Crystal record: HfNb2CN2 (C2/m)

This crystal was modelled from HfNb2CN2 (Immm; itself made from NbN by substitution) by rearranging the Nb and Hf atoms into a pattern of space group C2/m.

Method
The geometry is from PBEsol (VASP, 520 eV cutoff) under symmetry constraints. Values from the machine-learned potential PET-OMat-S follow a separate relaxation.

Computing times, on virtual CPUs of a shared server
Method | k-points | One run
PBEsol (VASP) | 7×7×6 | 2.8 min on 4 CPUs
PET-OMat-S | n/a | under 1 s on 1 CPU
One run is the wall time to compute the 12-atom cell from scratch, at fixed geometry with those k-points, plus any analysis of its bands, orbitals and charges, which differs between methods.

The density of states is a broadened average over interpolated bands, and can be 20% or more from the value at the Fermi level itself. The formation energy's elemental references include diamond-cubic C.

Structure
data_HfNb2CN2
_symmetry_space_group_name_H-M 'C2/m'
_symmetry_Int_Tables_number 12
_cell_length_a 5.428
_cell_length_b 9.52
_cell_length_c 5.4
_cell_angle_alpha 90
_cell_angle_beta 108.81
_cell_angle_gamma 90
loop_
_atom_site_label
_atom_site_fract_x
_atom_site_fract_y
_atom_site_fract_z
C1 0.2479 0 0.2483
N1 0.2514 0.3306 0.2544
Nb1 0 0.3467 0.5
Hf1 0 0.1649 0
Nb2 0 0 0.5
Nb3 0 0.5 0

Properties
Method | Formation energy (eV/atom) | Volume per atom (Å³) | Bulk modulus (GPa) | Density of states within 0.4 eV of E_F (states/eV per atom)
PBEsol | −1.291 | 11.01 | n/a | 0.33
PET-OMat-S | −1.108 | 11.49 | 265 | n/a

It has no band gap in PBEsol, and the states at the Fermi level are mainly Nb d.

Stability
At 0 K, PET-OMat-S finds it unstable, with imaginary vibration at the zone centre (down to 116i cm⁻¹).